Relaxed structures: Zn2SeS

In Zn2SeS, every Zn atom was replaced by Mg or Cd. Each began in the structure of Zn2SeS, and the atoms and the lattice relaxed within its symmetry.

Zn2SeS (P63mc), relaxed in PBEsol (VASP):
{"group": "P6_3mc", "cell": {"a": 3.884, "c": 12.732}, "sites": [["S", "2b", "1/3", "2/3", 0.4384], ["Se", "2a", 0, 0, 0.1862], ["Zn", "2a", 0, 0, 0.4944], ["Zn", "2b", "1/3", "2/3", 0.256]]}

Zn2SeS (P63mc), relaxed in MS2 (VASP):
{"group": "P6_3mc", "cell": {"a": 3.904, "c": 12.758}, "sites": [["S", "2b", "1/3", "2/3", 0.4388], ["Se", "2a", 0, 0, 0.1867], ["Zn", "2a", 0, 0, 0.4937], ["Zn", "2b", "1/3", "2/3", 0.2557]]}

Zn2SeS (P63mc), relaxed in PBE (CP2K):
{"group": "P6_3mc", "cell": {"a": 3.961, "c": 12.973}, "sites": [["S", "2b", "1/3", "2/3", 0.4385], ["Se", "2a", 0, 0, 0.1863], ["Zn", "2a", 0, 0, 0.4934], ["Zn", "2b", "1/3", "2/3", 0.2568]]}

Mg2SeS (P63mc), relaxed in PBEsol (VASP):
{"group": "P6_3mc", "cell": {"a": 4.109, "c": 13.274}, "sites": [["Mg", "2a", 0, 0, 0.4927], ["Mg", "2b", "1/3", "2/3", 0.2556], ["S", "2b", "1/3", "2/3", 0.4397], ["Se", "2a", 0, 0, 0.187]]}

Cd2SeS (P63mc), relaxed in PBEsol (VASP):
{"group": "P6_3mc", "cell": {"a": 4.215, "c": 13.767}, "sites": [["Cd", "2a", 0, 0, 0.4944], ["Cd", "2b", "1/3", "2/3", 0.2555], ["S", "2b", "1/3", "2/3", 0.439], ["Se", "2a", 0, 0, 0.1861]]}

Cd2SeS (P63mc), relaxed in MS2 (VASP):
{"group": "P6_3mc", "cell": {"a": 4.244, "c": 13.855}, "sites": [["Cd", "2a", 0, 0, 0.4948], ["Cd", "2b", "1/3", "2/3", 0.255], ["S", "2b", "1/3", "2/3", 0.4388], ["Se", "2a", 0, 0, 0.1863]]}

Cd2SeS (P63mc), relaxed in PBE (CP2K):
{"group": "P6_3mc", "cell": {"a": 4.301, "c": 14.052}, "sites": [["Cd", "2a", 0, 0, 0.4947], ["Cd", "2b", "1/3", "2/3", 0.2552], ["S", "2b", "1/3", "2/3", 0.4387], ["Se", "2a", 0, 0, 0.1863]]}
